Relaxed structures: In4Te2SeS

In In4Te2SeS, every In atom was replaced by Al or Ga. Each began in the structure of In4Te2SeS, and the atoms and the lattice relaxed within its symmetry.

In4Te2SeS (P3m1), relaxed in PBE+D3(BJ) (GPAW):
{"group": "P3m1", "cell": {"a": 4.133, "c": 16.825}, "sites": [["In", "1a", 0, 0, 0.1532], ["In", "1a", 0, 0, 0.3184], ["In", "1b", "1/3", "2/3", 0.6843], ["In", "1b", "1/3", "2/3", 0.8499], ["S", "1a", 0, 0, 0.9103], ["Se", "1b", "1/3", "2/3", 0.0809], ["Te", "1a", 0, 0, 0.5956], ["Te", "1b", "1/3", "2/3", 0.4073]]}

Al4Te2SeS (P3m1), relaxed in PBE+D3(BJ) (GPAW):
{"group": "P3m1", "cell": {"a": 3.856, "c": 16.462}, "sites": [["Al", "1a", 0, 0, 0.1586], ["Al", "1a", 0, 0, 0.3137], ["Al", "1b", "1/3", "2/3", 0.6893], ["Al", "1b", "1/3", "2/3", 0.8445], ["S", "1a", 0, 0, 0.9], ["Se", "1b", "1/3", "2/3", 0.0909], ["Te", "1a", 0, 0, 0.6048], ["Te", "1b", "1/3", "2/3", 0.3982]]}

Ga4Te2SeS (P3m1), relaxed in PBE+D3(BJ) (GPAW) (doubtful):
{"group": "P3m1", "cell": {"a": 3.896, "c": 16.111}, "sites": [["Ga", "1a", 0, 0, 0.1613], ["Ga", "1a", 0, 0, 0.3132], ["Ga", "1b", "1/3", "2/3", 0.6893], ["Ga", "1b", "1/3", "2/3", 0.8415], ["S", "1a", 0, 0, 0.9004], ["Se", "1b", "1/3", "2/3", 0.0915], ["Te", "1a", 0, 0, 0.6045], ["Te", "1b", "1/3", "2/3", 0.3982]]}
